Relaxed structures: MgZn3O4

In MgZn3O4, every Mg atom was replaced by Ca, Cu, Cd or Sn. Each began in the structure of MgZn3O4, and the atoms and the lattice relaxed within its symmetry.

MgZn3O4 (C2/m), relaxed in LDA:
{"group": "C2/m", "cell": {"a": 9.84, "b": 2.975, "c": 5.142, "beta": 100.02}, "sites": [["Mg", "2d", 0, 0.5, 0.5], ["O", "4i", 0.1227, 0, 0.3774], ["O", "4i", 0.1247, 0.5, 0.8726], ["Zn", "2a", 0, 0, 0], ["Zn", "4i", 0.2476, 0.5, 0.249]]}

MgZn3O4 (C2/m), relaxed in r2SCAN:
{"group": "C2/m", "cell": {"a": 9.968, "b": 3.01, "c": 5.207, "beta": 100.04}, "sites": [["Mg", "2d", 0, 0.5, 0.5], ["O", "4i", 0.1224, 0, 0.3775], ["O", "4i", 0.1246, 0.5, 0.8719], ["Zn", "2a", 0, 0, 0], ["Zn", "4i", 0.2477, 0.5, 0.2489]]}

SnZn3O4 (C2/m), unstable to distortion according to a learned potential, relaxed in r2SCAN:
{"group": "C2/m", "cell": {"a": 10.293, "b": 3.051, "c": 6.106, "beta": 98.31}, "sites": [["O", "4i", 0.1289, 0.5, 0.873], ["O", "4i", 0.1293, 0, 0.2905], ["Sn", "2d", 0, 0.5, 0.5], ["Zn", "2a", 0, 0, 0], ["Zn", "4i", 0.2393, 0.5, 0.197]]}

CdZn3O4 (C2/m), held on the lattice of MgZn3O4, relaxed in LDA:
{"group": "C2/m", "cell": {"a": 9.84, "b": 2.975, "c": 5.142, "beta": 100.02}, "sites": [["Cd", "2d", 0, 0.5, 0.5], ["O", "4i", 0.1269, 0.5, 0.8929], ["O", "4i", 0.1383, 0, 0.361], ["Zn", "2a", 0, 0, 0], ["Zn", "4i", 0.2461, 0, 0.7527]]}
